Relaxed structures: Ag

Biaxial strain was applied to pure Ag in the (0001) plane. Positive strain is tensile. The atoms and the rest of the lattice relaxed, so that the only stress is the imposed one.

Ag (P63/mmc), -2% biaxial strain in the (0001) plane, relaxed in r2SCAN (our DFT code):
{"group": "P6_3/mmc", "cell": {"a": 2.851, "c": 9.612}, "sites": [["Ag", "2a", 0, 0, 0], ["Ag", "2c", "1/3", "2/3", 0.25]]}

Ag (P63/mmc), -2% biaxial strain in the (0001) plane, relaxed in PBEsol (VASP):
{"group": "P6_3/mmc", "cell": {"a": 2.814, "c": 9.49}, "sites": [["Ag", "2a", 0, 0, 0], ["Ag", "2c", "1/3", "2/3", 0.25]]}

Ag (P63/mmc), -2% biaxial strain in the (0001) plane, relaxed in r2SCAN-L (VASP):
{"group": "P6_3/mmc", "cell": {"a": 2.875, "c": 9.692}, "sites": [["Ag", "2a", 0, 0, 0], ["Ag", "2c", "1/3", "2/3", 0.25]]}

Ag (P63/mmc), -2% biaxial strain in the (0001) plane, relaxed in HSE06 (our DFT code):
{"group": "P6_3/mmc", "cell": {"a": 2.85, "c": 9.832}, "sites": [["Ag", "2a", 0, 0, 0], ["Ag", "2c", "1/3", "2/3", 0.25]]}

Ag (P63/mmc), -2% biaxial strain in the (0001) plane, relaxed in optB88-vdW (SIESTA):
{"group": "P6_3/mmc", "cell": {"a": 2.862, "c": 9.662}, "sites": [["Ag", "2a", 0, 0, 0], ["Ag", "2c", "1/3", "2/3", 0.25]]}

Ag (P63/mmc), -1% biaxial strain in the (0001) plane, relaxed in r2SCAN (our DFT code):
{"group": "P6_3/mmc", "cell": {"a": 2.88, "c": 9.522}, "sites": [["Ag", "2a", 0, 0, 0], ["Ag", "2c", "1/3", "2/3", 0.25]]}

Ag (P63/mmc), -1% biaxial strain in the (0001) plane, relaxed in PBEsol (VASP):
{"group": "P6_3/mmc", "cell": {"a": 2.843, "c": 9.412}, "sites": [["Ag", "2a", 0, 0, 0], ["Ag", "2c", "1/3", "2/3", 0.25]]}

Ag (P63/mmc), -1% biaxial strain in the (0001) plane, relaxed in r2SCAN-L (VASP):
{"group": "P6_3/mmc", "cell": {"a": 2.905, "c": 9.605}, "sites": [["Ag", "2a", 0, 0, 0], ["Ag", "2c", "1/3", "2/3", 0.25]]}

Ag (P63/mmc), -1% biaxial strain in the (0001) plane, relaxed in HSE06 (our DFT code):
{"group": "P6_3/mmc", "cell": {"a": 2.879, "c": 9.773}, "sites": [["Ag", "2a", 0, 0, 0], ["Ag", "2c", "1/3", "2/3", 0.25]]}

Ag (P63/mmc), -1% biaxial strain in the (0001) plane, relaxed in optB88-vdW (SIESTA):
{"group": "P6_3/mmc", "cell": {"a": 2.891, "c": 9.582}, "sites": [["Ag", "2a", 0, 0, 0], ["Ag", "2c", "1/3", "2/3", 0.25]]}

Ag (P63/mmc), +1% biaxial strain in the (0001) plane, relaxed in r2SCAN (our DFT code):
{"group": "P6_3/mmc", "cell": {"a": 2.939, "c": 9.369}, "sites": [["Ag", "2a", 0, 0, 0], ["Ag", "2c", "1/3", "2/3", 0.25]]}

Ag (P63/mmc), +1% biaxial strain in the (0001) plane, relaxed in LDA (our DFT code):
{"group": "P6_3/mmc", "cell": {"a": 2.864, "c": 9.128}, "sites": [["Ag", "2a", 0, 0, 0], ["Ag", "2c", "1/3", "2/3", 0.25]]}

Ag (P63/mmc), +1% biaxial strain in the (0001) plane, relaxed in r2SCAN-L (VASP):
{"group": "P6_3/mmc", "cell": {"a": 2.963, "c": 9.447}, "sites": [["Ag", "2a", 0, 0, 0], ["Ag", "2c", "1/3", "2/3", 0.25]]}

Ag (P63/mmc), +1% biaxial strain in the (0001) plane, relaxed in HSE06 (our DFT code):
{"group": "P6_3/mmc", "cell": {"a": 2.937, "c": 9.625}, "sites": [["Ag", "2a", 0, 0, 0], ["Ag", "2c", "1/3", "2/3", 0.25]]}

Ag (P63/mmc), +1% biaxial strain in the (0001) plane, relaxed in optB88-vdW (SIESTA):
{"group": "P6_3/mmc", "cell": {"a": 2.95, "c": 9.425}, "sites": [["Ag", "2a", 0, 0, 0], ["Ag", "2c", "1/3", "2/3", 0.25]]}

Ag (P63/mmc), +2% biaxial strain in the (0001) plane, relaxed in r2SCAN (our DFT code):
{"group": "P6_3/mmc", "cell": {"a": 2.968, "c": 9.301}, "sites": [["Ag", "2a", 0, 0, 0], ["Ag", "2c", "1/3", "2/3", 0.25]]}

Ag (P63/mmc), +2% biaxial strain in the (0001) plane, relaxed in PBEsol (VASP):
{"group": "P6_3/mmc", "cell": {"a": 2.929, "c": 9.187}, "sites": [["Ag", "2a", 0, 0, 0], ["Ag", "2c", "1/3", "2/3", 0.25]]}

Ag (P63/mmc), +2% biaxial strain in the (0001) plane, relaxed in LDA (our DFT code):
{"group": "P6_3/mmc", "cell": {"a": 2.892, "c": 9.052}, "sites": [["Ag", "2a", 0, 0, 0], ["Ag", "2c", "1/3", "2/3", 0.25]]}

Ag (P63/mmc), +2% biaxial strain in the (0001) plane, relaxed in r2SCAN-L (VASP):
{"group": "P6_3/mmc", "cell": {"a": 2.993, "c": 9.378}, "sites": [["Ag", "2a", 0, 0, 0], ["Ag", "2c", "1/3", "2/3", 0.25]]}

Ag (P63/mmc), +2% biaxial strain in the (0001) plane, relaxed in HSE06 (our DFT code):
{"group": "P6_3/mmc", "cell": {"a": 2.966, "c": 9.543}, "sites": [["Ag", "2a", 0, 0, 0], ["Ag", "2c", "1/3", "2/3", 0.25]]}

Ag (P63/mmc), +2% biaxial strain in the (0001) plane, relaxed in optB88-vdW (SIESTA):
{"group": "P6_3/mmc", "cell": {"a": 2.979, "c": 9.356}, "sites": [["Ag", "2a", 0, 0, 0], ["Ag", "2c", "1/3", "2/3", 0.25]]}

Ag (P63/mmc), +2% biaxial strain in the (0001) plane, other dimensions held, relaxed in r2SCAN (our DFT code):
{"group": "P6_3/mmc", "cell": {"a": 2.968, "c": 9.445}, "sites": [["Ag", "2a", 0, 0, 0], ["Ag", "2c", "1/3", "2/3", 0.25]]}

Ag (P63/mmc), +2% biaxial strain in the (0001) plane, other dimensions held, relaxed in PBEsol (VASP):
{"group": "P6_3/mmc", "cell": {"a": 2.929, "c": 9.335}, "sites": [["Ag", "2a", 0, 0, 0], ["Ag", "2c", "1/3", "2/3", 0.25]]}

Ag (P63/mmc), +2% biaxial strain in the (0001) plane, other dimensions held, relaxed in LDA (our DFT code):
{"group": "P6_3/mmc", "cell": {"a": 2.892, "c": 9.214}, "sites": [["Ag", "2a", 0, 0, 0], ["Ag", "2c", "1/3", "2/3", 0.25]]}

Ag (P63/mmc), +2% biaxial strain in the (0001) plane, other dimensions held, relaxed in r2SCAN-L (VASP):
{"group": "P6_3/mmc", "cell": {"a": 2.993, "c": 9.528}, "sites": [["Ag", "2a", 0, 0, 0], ["Ag", "2c", "1/3", "2/3", 0.25]]}

Ag (P63/mmc), +2% biaxial strain in the (0001) plane, other dimensions held, relaxed in HSE06 (our DFT code):
{"group": "P6_3/mmc", "cell": {"a": 2.966, "c": 9.699}, "sites": [["Ag", "2a", 0, 0, 0], ["Ag", "2c", "1/3", "2/3", 0.25]]}

Ag (P63/mmc), +2% biaxial strain in the (0001) plane, other dimensions held, relaxed in optB88-vdW (SIESTA):
{"group": "P6_3/mmc", "cell": {"a": 2.979, "c": 9.504}, "sites": [["Ag", "2a", 0, 0, 0], ["Ag", "2c", "1/3", "2/3", 0.25]]}
